Computed properties of MgScPt (Pnma)

The starting structure is a calculated one from the Alexandria database (agm002344730).

How was it computed?
r2SCAN: meta-GGA DFT (our DFT code), gave the structure
HSE06: hybrid DFT (our DFT code), at the r2SCAN geometry
PBEsol: plane-wave DFT (our DFT code), relaxed for itself
PET-MAD-S 1.6: machine-learned potential, relaxed for itself

Computing times, on virtual CPUs of a shared AMD EPYC server
Method | k-points | One run
r2SCAN (our DFT code) | 5×8×4 | 82 s on 1 CPU
r2SCAN (VASP) | 5×8×4 | not given
PBEsol (our DFT code) | 5×8×4 | 52 s on 1 CPU
v2-sregTM (VASP) | 5×8×4 | not given
r2SCAN+SOC (our DFT code) | 5×8×4 | 50 s on 4 CPUs
HISS (our DFT code) | 5×8×4 | 71 s on 8 CPUs
HSE06 (our DFT code) | 5×8×4 | 86 s on 8 CPUs
PET-MAD-S 1.6 | n/a | under 1 s on 1 CPU
One run is the wall time to compute the 12-atom cell from scratch, at fixed geometry with those k-points, plus any analysis of its bands, orbitals and charges, which differs between methods.

HSE06 tends to make a metal's bands too wide and its moments too large, so a GGA is often nearer to measurement. The density of states is a broadened average over interpolated bands, and can be 20% or more from the value at the Fermi level itself.

Where are the atoms?
data_MgScPt
_symmetry_space_group_name_H-M 'Pnma'
_symmetry_Int_Tables_number 62
_cell_length_a 6.671
_cell_length_b 4.114
_cell_length_c 8.286
_cell_angle_alpha 90
_cell_angle_beta 90
_cell_angle_gamma 90
loop_
_atom_site_label
_atom_site_fract_x
_atom_site_fract_y
_atom_site_fract_z
Mg1 0.1383 0.25 0.4393
Sc1 0.0345 0.25 0.83
Pt1 0.2369 0.25 0.1254

What does the calculation predict?
Property | r2SCAN | HSE06 | PBEsol | PET-MAD-S 1.6
Formation energy (eV/atom) | −0.966 | n/a | −0.864 | −0.967
Volume per atom (Å³) | 18.95 | n/a | 18.61 | 18.90
Bulk modulus (GPa) | n/a | n/a | 95 | 85
Density of states within 0.4 eV of E_F (states/eV per atom) | 0.58 | 0.45 | 0.62 | n/a
Highest phonon at Γ (cm⁻¹) | n/a | n/a | 307 | 297

It has no band gap in r2SCAN. It has none in HISS or HSE06 either.

What is known of its stability?
At 0 K, PBEsol finds no imaginary vibration at the zone centre.